Relaxed structures: MnTe

In MnTe, every Mn atom was replaced by Zn or Cd. Each began in the structure of MnTe, and the atoms and the lattice relaxed within its symmetry.

MnTe (Fm-3m), spin-polarized, not the ground state, relaxed in PBEsol (VASP):
{"group": "Fm-3m", "cell": {"a": 5.603}, "sites": [["Mn", "4a", 0, 0, 0], ["Te", "4b", 0, 0, 0.5]]}

CdTe (Fm-3m), held on the lattice of MnTe, relaxed in PBEsol (VASP):
{"group": "Fm-3m", "cell": {"a": 5.603}, "sites": [["Cd", "4a", 0, 0, 0], ["Te", "4b", 0, 0, 0.5]]}
